Computed properties of Hf2Zr4Ni5Ru (I4mm)

This crystal was derived from HfZr2Ru3 (P4/mmm) by replacing 83.3% of the Ru by Ni in an ordered pattern.

r2SCAN: meta-GGA DFT, gave the structure
HSEsol: hybrid DFT, relaxed for itself
PBEsol: plane-wave DFT, relaxed for itself
SevenNet-l3i5: machine-learned potential, relaxed for itself

Computing times, on virtual CPUs of a shared AMD EPYC server
Method | k-points | One run
r2SCAN | 7×7×7 | 2.6 min on 1 CPU
PBEsol | 7×7×7 | 1.7 min on 1 CPU
r2SCAN (second run) | 7×7×7 | 1.7 min on 1 CPU
HSEsol | 7×7×7 | 82 s on 16 CPUs
SevenNet-l3i5 | n/a | under 1 s on 1 CPU
One run is the wall time to compute the 12-atom cell from scratch, at fixed geometry with those k-points, plus any analysis of its bands, orbitals and charges, which differs between methods.

The properties listed below are for a state with no moment on Ni. HSEsol tends to make a metal's bands too wide and its moments too large, so a GGA is often nearer to measurement. HSEsol is HSE06's screened hybrid on PBEsol in place of PBE. The density of states is a broadened average over interpolated bands, and can be 20% or more from the value at the Fermi level itself.

The crystal is tetragonal (I4mm). Its primitive cell in POSCAR format:
Hf2Zr4Ni5Ru
1.0
0 -3.1834 3.1834
0 -3.1834 -3.1834
9.6787 3.1834 0
Zr Ni Ru Hf
4 5 1 2
Direct
0.1663 0.1663 0.3327
0.6663 0.6663 0.3327
0.3326 0.3326 0.6652
0.8326 0.8326 0.6652
0.2538 0.7538 0.5077
0.7529 0.2529 0.5059
0.0784 0.5784 0.1568
0.5748 0.0748 0.1497
0.4224 0.9224 0.8449
0.9176 0.4176 0.8351
0.0011 0.0011 0.0021
0.5011 0.5011 0.0021

Property | r2SCAN | HSEsol | PBEsol | SevenNet-l3i5
Formation energy (eV/atom) | −0.407 | n/a | −0.422 | −0.442
Volume per atom (Å³) | 16.35 | 15.93 | 15.98 | 16.71
Density of states within 0.4 eV of E_F (states/eV per atom) | 0.94 | 0.69 | 0.99 | n/a

It has no band gap in r2SCAN, and the states at the Fermi level are mainly Zr d and Ni d. It has none in HSEsol either.

At 0 K, r2SCAN finds it unstable, with imaginary vibration at the zone centre (down to 46i cm⁻¹).